Tetragonal NbTa from first principles

NbTa was built from ZrTa (P4/mmm; itself made from Zr by substitution) by replacing Zr by Nb.

Structure relaxed by PBE in the program ABINIT. Relaxed separately: the machine-learned potential PET-OMat-S and LDA (GPAW).

Computing times, on virtual CPUs of a shared server
Method | k-points | One run
PBE (ABINIT) | 12×12×8 | 4.2 min on 1 CPU
LDA (GPAW) | 12×12×8 | not given
TPSS (VASP) | 12×12×8 | not given
PET-OMat-S | n/a | under 1 s on 1 CPU
One run is the wall time to compute the 2-atom cell from scratch, at fixed geometry with those k-points, plus any analysis of its bands, orbitals and charges, which differs between methods.

A machine-learned potential finds that this structure, once disturbed, distorts and gains at least 168 meV per atom. The density of states is a broadened average over interpolated bands, and can be 20% or more from the value at the Fermi level itself. The Fermi velocity is from interpolated bands, which at times puts it 10 to 20% too low.

Tetragonal, P4/mmm (No. 123), with a = 2.765 Å, c = 4.855 Å
Nb 1a (0, 0, 0)
Ta 1d (1/2, 1/2, 1/2)

Property | Method and value
Formation energy (eV/atom) | PBE gives 0.158, PET-OMat-S gives 0.172, LDA gives 0.169
Volume per atom (Å³) | PBE gives 18.56, PET-OMat-S gives 18.64, LDA gives 17.46
Density of states at E_F (states/eV per atom) | PBE gives 1.20, LDA gives 1.12
Highest phonon at Γ (cm⁻¹) | PET-OMat-S gives 166, LDA gives 198
Mean Fermi velocity (10⁵ m/s) | PBE gives 5.4, LDA gives 5.8

It has no band gap in PBE, and the states at the Fermi level are mainly Nb d and Ta d.

At 0 K, PBE in the program VASP finds it unstable against strain, though LDA finds no imaginary vibration at the zone centre. In PBE it is unstable against its elements.